Relaxed structures: LaAgOS

In LaAgOS, every Ag atom was replaced by Li, Na or Cu. Each began in the structure of LaAgOS, and the atoms and the lattice relaxed within its symmetry.

LaLiOS (P4/nmm), relaxed in PBE:
{"group": "P4/nmm", "origin": 2, "cell": {"a": 4.024, "c": 8.785}, "sites": [["La", "2c", 0.25, 0.25, 0.8575], ["Li", "2b", 0.25, 0.75, 0.5], ["O", "2a", 0.25, 0.75, 0], ["S", "2c", 0.25, 0.25, 0.3391]]}

LaNaOS (P4/nmm), relaxed in PBE:
{"group": "P4/nmm", "origin": 2, "cell": {"a": 4.125, "c": 9.479}, "sites": [["La", "2c", 0.25, 0.25, 0.8728], ["Na", "2b", 0.25, 0.75, 0.5], ["O", "2a", 0.25, 0.75, 0], ["S", "2c", 0.25, 0.25, 0.3084]]}

LaNaOS (P4/nmm), held on the lattice of LaAgOS, relaxed in PBE:
{"group": "P4/nmm", "origin": 2, "cell": {"a": 4.09, "c": 9.102}, "sites": [["La", "2c", 0.25, 0.25, 0.8687], ["Na", "2b", 0.25, 0.75, 0.5], ["O", "2a", 0.25, 0.75, 0], ["S", "2c", 0.25, 0.25, 0.3078]]}
